Relaxed structures: Co6PtNi

In Co6PtNi, every Pt atom was replaced by Ru, Rh or Pd. Each began in the structure of Co6PtNi, and the atoms and the lattice relaxed within its symmetry.

Co6PtNi (Pmm2), spin-polarized, relaxed in PBEsol (VASP):
{"group": "Pmm2", "cell": {"a": 2.544, "b": 8.081, "c": 4.309}, "sites": [["Co", "1b", 0, 0.5, 0.9985], ["Co", "1d", 0.5, 0.5, 0.4936], ["Co", "2g", 0, 0.2586, 0.3411], ["Co", "2h", 0.5, 0.2617, 0.8303], ["Ni", "1c", 0.5, 0, 0.4997], ["Pt", "1a", 0, 0, 0.9987]]}

Co6RhNi (Pmm2), spin-polarized, relaxed in PBEsol (VASP):
{"group": "Pmm2", "cell": {"a": 2.511, "b": 8.035, "c": 4.304}, "sites": [["Co", "1b", 0, 0.5, 0.0006], ["Co", "1d", 0.5, 0.5, 0.496], ["Co", "2g", 0, 0.2558, 0.3388], ["Co", "2h", 0.5, 0.2582, 0.8308], ["Ni", "1c", 0.5, 0, 0.4995], ["Rh", "1a", 0, 0, 0.998]]}

Co6PdNi (Pmm2), spin-polarized, relaxed in r2SCAN (VASP):
{"group": "Pmm2", "cell": {"a": 2.543, "b": 8.179, "c": 4.342}, "sites": [["Co", "1b", 0, 0.5, 0.0031], ["Co", "1d", 0.5, 0.5, 0.4942], ["Co", "2g", 0, 0.256, 0.3401], ["Co", "2h", 0.5, 0.2626, 0.831], ["Ni", "1c", 0.5, 0, 0.4981], ["Pd", "1a", 0, 0, 0.9957]]}
